Relaxed structures: CaPtPdGa5

Films of CaPtPdGa5 were cut with (010) or (100) faces. Each has the bulk's composition, and bare surfaces. Indices refer to the conventional cell of the ordered crystal (Imm2). The in-plane lattice was held at the bulk's, and all atoms relaxed.

CaPtPdGa5 (Imm2), relaxed in PBEsol (GPAW):
{"group": "Imm2", "cell": {"a": 3.928, "b": 7.402, "c": 9.889}, "sites": [["Ca", "2a", 0, 0, 0.0002], ["Ga", "2b", 0, 0.5, 0.0006], ["Ga", "4d", 0, 0.1946, 0.3588], ["Ga", "4d", 0, 0.1964, 0.6483], ["Pd", "2b", 0, 0.5, 0.7566], ["Pt", "2b", 0, 0.5, 0.248]]}

The (010) surface of CaPtPdGa5 (Imm2), 11.0 Å film, relaxed in r2SCAN (VASP):
24
Lattice="9.9206 0 0 0 3.9839 0 0 0 23.218" pbc="T T F"
Ga 1.705 1.992 6.548
Ga 8.067 1.992 6.577
Ga 9.891 0 7.059
Pd 2.338 0 7.922
Pt 7.54 0 7.976
Ca 4.979 1.992 8.058
Ga 1.342 1.992 9.36
Ga 8.581 1.992 9.38
Ga 3.428 0 10.15
Ga 6.4 0 10.181
Ca 0.018 0 11.609
Pt 2.528 1.992 11.609
Ga 4.96 1.992 11.609
Pd 7.373 1.992 11.609
Ga 6.4 0 13.037
Ga 3.428 0 13.068
Ga 8.581 1.992 13.838
Ga 1.342 1.992 13.858
Pt 7.54 0 15.242
Ca 4.979 1.992 15.16
Pd 2.338 0 15.296
Ga 9.891 0 16.159
Ga 8.067 1.992 16.641
Ga 1.705 1.992 16.67

The (010) surface of CaPtPdGa5 (Imm2), 11.0 Å film, relaxed in PBEsol (GPAW):
24
Lattice="9.8896 0 0 0 3.928 0 0 0 23.218" pbc="T T F"
Ga 1.751 1.964 6.467
Ga 8.051 1.964 6.503
Ga 9.875 0 7.231
Pd 2.386 0 7.883
Pt 7.469 0 7.943
Ca 4.964 1.964 8.044
Ga 1.345 1.964 9.318
Ga 8.521 1.964 9.361
Ga 3.414 0 10.142
Ga 6.374 0 10.176
Ca 0 0 11.609
Pt 2.468 1.964 11.609
Ga 4.921 1.964 11.609
Pd 7.351 1.964 11.609
Ga 6.374 0 13.042
Ga 3.414 0 13.076
Ga 1.345 1.964 13.9
Ga 8.521 1.964 13.857
Ca 4.964 1.964 15.174
Pd 2.386 0 15.335
Pt 7.469 0 15.275
Ga 9.875 0 15.987
Ga 8.051 1.964 16.715
Ga 1.751 1.964 16.751

The (100) surface of CaPtPdGa5 (Imm2), 9.8 Å film, relaxed in r2SCAN (VASP):
40
Lattice="7.3366 0 0 0 9.9206 0 0 0 20.8738" pbc="T T F"
Ga 0 4.902 5.855
Ga 2.28 1.48 6.334
Ga 5.056 1.48 6.334
Pt 0 2.576 6.536
Ga 2.348 8.222 6.492
Ga 4.989 8.222 6.492
Pd 0 7.209 6.578
Ca 3.668 5.056 6.681
Ga 3.668 9.867 8.232
Ca 0 0.052 8.302
Ga 1.42 3.529 8.409
Ga 5.916 3.529 8.409
Pd 3.668 2.397 8.52
Ga 1.437 6.341 8.482
Ga 5.899 6.341 8.482
Pt 3.668 7.447 8.897
Ga 2.215 1.434 10.437
Ga 5.122 1.434 10.437
Pt 0 2.564 10.437
Ca 3.668 4.819 10.437
Ga 0 4.991 10.437
Pd 0 7.431 10.437
Ga 2.098 8.735 10.437
Ga 5.239 8.735 10.437
Pt 3.668 7.447 11.977
Pd 3.668 2.397 12.353
Ga 1.437 6.341 12.392
Ga 5.899 6.341 12.392
Ga 1.42 3.529 12.465
Ga 5.916 3.529 12.465
Ca 0 0.052 12.572
Ga 3.668 9.867 12.642
Ca 3.668 5.056 14.192
Pt 0 2.576 14.338
Pd 0 7.209 14.296
Ga 2.348 8.222 14.382
Ga 4.989 8.222 14.382
Ga 2.28 1.48 14.54
Ga 5.056 1.48 14.54
Ga 0 4.902 15.018

The (100) surface of CaPtPdGa5 (Imm2), 9.8 Å film, relaxed in PBEsol (GPAW):
40
Lattice="7.4018 0 0 0 9.8896 0 0 0 20.8738" pbc="T T F"
Ga 0 4.904 6.167
Ga 2.208 1.361 6.544
Ga 5.193 1.361 6.544
Ga 2.191 8.482 6.535
Ga 5.21 8.482 6.535
Pd 0 7.276 6.636
Pt 0 2.539 6.712
Ca 3.701 4.925 6.747
Pd 3.701 2.426 8.502
Ga 1.474 3.541 8.502
Ga 5.928 3.541 8.502
Ga 1.438 6.312 8.468
Ga 5.964 6.312 8.468
Pt 3.701 7.414 8.45
Ca 0 9.873 8.521
Ga 3.701 9.879 8.524
Ga 2.256 1.4 10.437
Ga 5.146 1.4 10.437
Pt 0 2.476 10.437
Ga 0 4.947 10.437
Ca 3.701 4.97 10.437
Pd 0 7.377 10.437
Ga 2.263 8.388 10.437
Ga 5.139 8.388 10.437
Ga 3.701 9.879 12.35
Pd 3.701 2.426 12.371
Ga 1.474 3.541 12.371
Ga 5.928 3.541 12.371
Ga 1.438 6.312 12.406
Ga 5.964 6.312 12.406
Pt 3.701 7.414 12.423
Ca 0 9.873 12.353
Ca 3.701 4.925 14.127
Pt 0 2.539 14.162
Pd 0 7.276 14.238
Ga 2.208 1.361 14.329
Ga 5.193 1.361 14.329
Ga 2.191 8.482 14.339
Ga 5.21 8.482 14.339
Ga 0 4.904 14.707
